Orthorhombic ScZr3N4 from first principles

ScZr3N4 was built from ScTi3N4 (Cmmm) by replacing Ti by Zr.

How was it computed?
The geometry is from PBEsol (our DFT code, 420 eV cutoff) under symmetry constraints. Values from the hybrid HSE06 (our DFT code) follow a separate relaxation.

Computing times, on virtual CPUs of a shared AMD EPYC server
Method | k-points | One run
PBEsol (our DFT code) | 8×8×13 | 39 s on 1 CPU
r2SCAN (our DFT code) | 8×8×13 | 62 s on 1 CPU
OFR2 (VASP) | 8×8×13 | not given
HSE06 (our DFT code) | 7×7×11 | 38 s on 6 CPUs
One run is the wall time to compute the 8-atom cell from scratch, at fixed geometry with those k-points, plus any analysis of its bands, orbitals and charges, which differs between methods.

The resistivity is only the part that phonons cause in a perfect, ordered crystal, by the Boltzmann equation with harmonic phonons and no thermal expansion. In tests, half of 74 compounds measured 1.1 to 2 times r2SCAN's value, or 1.2 to 2.1 times PBEsol's, in part from their defects. A quarter measured more, carbides often several times as much, and a few about a third less than was computed. The mean over directions is the inverse of the mean conductivity, and is near a polycrystal's value. HSE06 tends to make a metal's bands too wide and its moments too large, so a GGA is often nearer to measurement.

Where are the atoms?
The crystal is orthorhombic (Cmmm). Its primitive cell in JSON:
{"lattice_angstrom": [[3.2061, -4.5253, 0.0], [3.2061, 4.5253, 0.0], [0.0, 0.0, 3.2032]], "species": ["N", "N", "N", "N", "Sc", "Zr", "Zr", "Zr"], "fractional": [[0.2479, 0.2479, 0.5], [0.7521, 0.7521, 0.5], [0.7516, 0.2484, 0.0], [0.2484, 0.7516, 0.0], [0.0, 0.0, 0.0], [0.5, 0.5, 0.0], [0.0, 0.5, 0.5], [0.5, 0.0, 0.5]]}

What does the calculation predict?
Property | PBEsol | HSE06
Formation energy (eV/atom) | −1.996 | −1.931
Volume per atom (Å³) | 11.62 | 11.71
Resistivity from phonons at 300 K (mean over directions), in μΩ cm | 13.2 | n/a
Bulk modulus (GPa) | 256 | n/a

It has no band gap in PBEsol, and the states at the Fermi level are mainly Zr d. It has none in HSE06 either. r2SCAN in our DFT code disagrees on the resistivity from phonons at 300 K (mean over directions), giving 16.8 μΩ cm.

What is known of its stability?
At 0 K, PBEsol finds no imaginary vibration in a supercell of 128 atoms.